Crystal record: Ge2CSn3Si2 (Cm)

Ge2CSn3Si2 was derived from Ge3Si5 (I-42m; itself made from Si by substitution) by replacing 60% of the Si by Sn in an ordered pattern, then replacing 33.3% of the Ge by C in an ordered pattern.

VASP relaxed the cell in r2SCAN, with PBE PAW potentials (C, Si, Ge_d, Sn_d), a 520 eV cutoff, Gaussian smearing of 0.02 eV. That geometry also served for the hybrid HSE06 (VASP). A copy was also relaxed with PBEsol (GPAW) and the machine-learned potential PET-MAD-S 1.6.

Computing times, on virtual CPUs of a shared Intel Xeon server
Method | k-points | One run
r2SCAN (VASP) | 6×6×6 | not given
r2SCAN (GPAW) | 6×6×6 | 11 min on 6 CPUs
PBEsol (GPAW) | 6×6×6 | 5.1 min on 2 CPUs
r2SCAN+rVV10 (VASP) | 6×6×6 | not given
mBEEF (VASP) | 6×6×6 | not given
TPSSh (VASP) | 3×3×3 | not given
HSE06 (VASP) | 3×3×3 | not given
PET-MAD-S 1.6 | n/a | under 1 s on 1 CPU
One run is the wall time to compute the 8-atom cell from scratch, at fixed geometry with those k-points, plus any analysis of its bands, orbitals and charges, which differs between methods. Semilocal runs correct the energies, forces and stresses of TPSSh (VASP) and HSE06 (VASP) for a coarse k-mesh, and a single run's time leaves them out.

The formation energy's elemental references include diamond-cubic C. The HSE06 k-mesh is coarse, which can put its gap about 0.1 eV off.

Monoclinic, Cm (No. 8), with a = 7.988 Å, b = 8.071 Å, c = 6.852 Å, β = 124.9°
Si 2a (0.893, 0, 0.216), 2a (0.527, 0, 0.014)
Sn 2a (0.337, 0, 0.237), 4b (0.384, 0.278, 0.775)
C 2a (0.988, 0, 0.015)
Ge 4b (0.493, 0.272, 0.484)

Property | Method and value
Band gap (eV) | r2SCAN gives 0.09, HSE06 gives 0.37, PBEsol gives 0.00
Formation energy (eV/atom) | r2SCAN gives 0.287, PBEsol gives 0.282, PET-MAD-S 1.6 gives 0.284
Volume per atom (Å³) | r2SCAN gives 22.64, PBEsol gives 22.44, PET-MAD-S 1.6 gives 22.63
Bulk modulus (GPa) | PET-MAD-S 1.6 gives 76
Harmonic-mean hole mass (m_e) | HSE06 gives 0.12

At 0 K, PET-MAD-S 1.6 finds no imaginary vibration in a supercell of 64 atoms. In r2SCAN it is unstable against its elements.